Relaxed structures: PdCu2O4

One point defect at a time was put into PdCu2O4: O vacancy (site 1 of 2); Cu vacancy (site 1 of 2). The perfect cell has 28 atoms. Its lattice was held, and the atoms relaxed.

A neutral O vacancy (site 1 of 2) in PdCu2O4 (C2/c), 28-atom cell, relaxed in PBEsol:
27
Lattice="2.6659 2.666 5.0475 2.6659 2.666 -5.0475 -5.3315 5.3316 0" pbc="T T T"
Cu -0.003 4.023 -3.802
Cu 0 6.643 -3.731
O 1.587 1.664 -2.816
O -1.579 9.01 -2.823
Pd 2.684 5.329 -2.474
O 1.06 4.231 -2.344
O -1.038 6.409 -2.232
Cu 1.337 2.706 -1.297
Cu -1.349 7.977 -1.286
Cu -1.338 2.659 -1.165
Cu 1.335 8.022 -1.23
O -3.709 6.454 -0.363
O 3.667 4.222 -0.335
O 1.666 6.468 -0.253
O -1.6 4.171 -0.165
Pd 0.015 5.329 0.05
O 1.127 3.694 0.298
O -1.123 6.96 0.257
O 1.088 9.083 0.309
Cu -2.708 6.638 1.212
Cu 2.696 4.014 1.297
O -1.095 4.293 2.312
O 1.074 6.378 2.309
Pd -0.016 7.991 2.495
O -1.664 6.872 2.753
O 1.692 3.743 2.995
Pd 2.643 2.675 4.714

A neutral Cu vacancy (site 1 of 2) in PdCu2O4 (C2/c), 28-atom cell, spin-polarized, relaxed in PBEsol:
27
Lattice="2.6659 2.666 5.0475 2.6659 2.666 -5.0475 -5.3315 5.3316 0" pbc="T T T"
Cu 0.019 4.102 -3.779
O 1.576 1.658 -2.816
O -1.566 8.969 -2.796
Pd -2.622 5.346 -2.539
O 1.06 4.26 -2.239
O -1.059 6.412 -2.158
Cu -1.3 2.699 -1.271
Cu 1.333 2.666 -1.262
Cu -1.366 7.964 -1.253
O -1.606 4.251 -0.366
O 3.625 4.237 -0.307
O -3.725 6.403 -0.285
O 1.612 6.469 -0.226
Pd -0.043 5.317 0.015
Pd 5.277 5.309 -0.024
O 0.936 9.001 0.205
O -1.099 1.695 0.272
O 1.09 3.674 0.293
O -1.15 6.961 0.291
Cu 2.666 3.999 1.262
Cu -2.685 6.561 1.256
O 1.151 6.369 2.232
O -0.935 4.329 2.319
Pd 0.055 2.689 2.548
O 1.707 3.761 2.831
O -1.612 6.86 2.75
Cu -1.333 5.332 3.786
